Relaxed structures: TiCoAs

Shear strain was applied to TiCoAs between [001] and [110]. The strain is the decrease of the right angle between them, in hundredths of a radian. Indices refer to the conventional cell of the ordered crystal (F-43m). Only the atoms relaxed in the strained cells.

TiCoAs (F-43m), +1.5% shear strain between [001] and [110], relaxed in PBEsol (VASP):
{"group": "Cm", "cell": {"a": 6.734, "b": 3.916, "c": 3.916, "beta": 124.69}, "sites": [["As", "2a", 0.5, 0, 0.5015], ["Co", "2a", 0.25, 0.5, 0.2495], ["Ti", "2a", 0, 0, 0.999]]}

TiCoAs (F-43m), +3% shear strain between [001] and [110], relaxed in PBEsol (VASP):
{"group": "Cm", "cell": {"a": 6.687, "b": 3.916, "c": 3.916, "beta": 124.11}, "sites": [["As", "2a", 0.4999, 0, 0.5029], ["Co", "2a", 0.25, 0.5, 0.249], ["Ti", "2a", 0.0001, 0, 0.9981]]}

TiCoAs (F-43m), +4.5% shear strain between [001] and [110], relaxed in PBEsol (VASP):
{"group": "Cm", "cell": {"a": 6.639, "b": 3.916, "c": 3.917, "beta": 123.54}, "sites": [["As", "2a", 0.4997, 0, 0.5043], ["Co", "2a", 0.2501, 0.5, 0.2486], ["Ti", "2a", 0.0002, 0, 0.9972]]}
